Relaxed structures: MnAl6

Biaxial strain was applied to MnAl6 in the (001) plane. Positive strain is tensile. The atoms and the rest of the lattice relaxed, so that the only stress is the imposed one.

MnAl6 (Cmcm), relaxed in PBE (VASP):
{"group": "Cmcm", "cell": {"a": 7.525, "b": 6.454, "c": 8.845}, "sites": [["Al", "8e", 0.1733, 0.5, 0], ["Al", "8f", 0, 0.1404, 0.1006], ["Al", "8g", 0.1827, 0.2144, 0.75], ["Mn", "4c", 0, 0.4565, 0.25]]}

MnAl6 (Cmcm), +0.75% biaxial strain in the (001) plane, relaxed in PBE (VASP):
{"group": "Cmcm", "cell": {"a": 7.582, "b": 6.502, "c": 8.798}, "sites": [["Al", "8e", 0.173, 0.5, 0], ["Al", "8f", 0, 0.1414, 0.0997], ["Al", "8g", 0.1822, 0.2144, 0.75], ["Mn", "4c", 0, 0.4564, 0.25]]}

MnAl6 (Cmcm), +1.5% biaxial strain in the (001) plane, relaxed in PBE (VASP):
{"group": "Cmcm", "cell": {"a": 7.638, "b": 6.551, "c": 8.753}, "sites": [["Al", "8e", 0.1726, 0.5, 0], ["Al", "8f", 0, 0.1424, 0.5987], ["Al", "8g", 0.1818, 0.2145, 0.25], ["Mn", "4c", 0, 0.4562, 0.75]]}

MnAl6 (Cmcm), +2.25% biaxial strain in the (001) plane, relaxed in PBE (VASP):
{"group": "Cmcm", "cell": {"a": 7.695, "b": 6.599, "c": 8.708}, "sites": [["Al", "8e", 0.1723, 0.5, 0], ["Al", "8f", 0, 0.1435, 0.0977], ["Al", "8g", 0.1813, 0.2145, 0.75], ["Mn", "4c", 0, 0.456, 0.25]]}

MnAl6 (Cmcm), +2.25% biaxial strain in the (001) plane, other dimensions held, relaxed in PBE (VASP):
{"group": "Cmcm", "cell": {"a": 7.695, "b": 6.599, "c": 8.845}, "sites": [["Al", "8e", 0.1722, 0.5, 0], ["Al", "8f", 0, 0.1415, 0.0994], ["Al", "8g", 0.1821, 0.2164, 0.75], ["Mn", "4c", 0, 0.4549, 0.25]]}
